Relaxed structures: PbSnO2

One point defect at a time was put into PbSnO2: Pb-on-Sn antisite; Sn-on-Pb antisite; Sn interstitial. The perfect cell has 32 atoms. Its lattice was held, and the atoms relaxed.

A neutral Pb-on-Sn antisite in PbSnO2 (P4/nmm), 32-atom cell, relaxed in PBE+D3(BJ) (VASP):
{"group": "I4mm", "cell": {"a": 7.852, "c": 19.679}, "sites": [["O", "8d", 0, 0.2468, 0.8817], ["O", "8d", 0, 0.2494, 0.1191], ["O", "8d", 0, 0.2502, 0.6195], ["O", "8d", 0, 0.2585, 0.3782], ["Pb", "2a", 0, 0, 0.1826], ["Pb", "2a", 0, 0, 0.4427], ["Pb", "2a", 0, 0, 0.6825], ["Pb", "4b", 0, 0.5, 0.1824], ["Pb", "8c", 0.2482, 0.2482, 0.8177], ["Sn", "2a", 0, 0, 0.9387], ["Sn", "4b", 0, 0.5, 0.437], ["Sn", "8c", 0.2489, 0.2489, 0.0625]]}

A neutral Sn-on-Pb antisite in PbSnO2 (P4/nmm), 32-atom cell, relaxed in PBE+D3(BJ) (VASP):
{"group": "I4mm", "cell": {"a": 7.852, "c": 19.679}, "sites": [["O", "8d", 0, 0.2437, 0.121], ["O", "8d", 0, 0.2497, 0.381], ["O", "8d", 0, 0.2508, 0.8808], ["O", "8d", 0, 0.252, 0.6191], ["Pb", "2a", 0, 0, 0.6817], ["Pb", "4b", 0, 0.5, 0.1828], ["Pb", "8c", 0.2488, 0.2488, 0.3175], ["Sn", "2a", 0, 0, 0.1763], ["Sn", "2a", 0, 0, 0.4379], ["Sn", "2a", 0, 0, 0.9373], ["Sn", "4b", 0, 0.5, 0.4378], ["Sn", "8c", 0.2494, 0.2494, 0.062]]}

A neutral Sn interstitial in PbSnO2 (P4/nmm), 32-atom cell, relaxed in PBE+D3(BJ) (VASP):
33
Lattice="0 7.8521 0 -7.8521 0 0 3.9261 3.9261 9.8397" pbc="T T T"
Sn 0.038 5.786 1.121
Sn -3.995 5.803 1.235
Sn -7.18 1.883 1.279
Sn -4.16 1.884 1.626
O -5.991 5.787 2.207
O -1.844 5.818 2.221
O 0.094 3.716 2.325
O 0.089 7.924 2.314
O -2.242 1.9 2.543
O -4.009 4.002 2.478
O -3.989 7.63 2.467
O -5.686 1.891 3.123
Pb -1.91 3.917 3.555
Pb -1.894 7.744 3.553
Pb -5.951 4.07 3.774
Pb -5.941 7.577 3.811
Pb -3.776 9.862 5.961
Pb -0.248 9.852 5.969
O 1.906 9.155 6.157
Pb -3.92 5.78 6.29
Pb -0.062 5.83 6.281
O -4.378 3.742 7.29
O -3.768 7.936 7.339
O -0.272 7.942 7.297
O 1.926 6.189 7.387
O 0.195 3.75 7.487
O -1.986 5.626 7.58
O -2.018 9.988 7.58
Sn 1.919 8.261 8.057
Sn -2.01 8.012 8.586
Sn -1.671 3.853 8.747
Sn 1.967 11.153 8.669
Sn 2.062 5.965 9.746
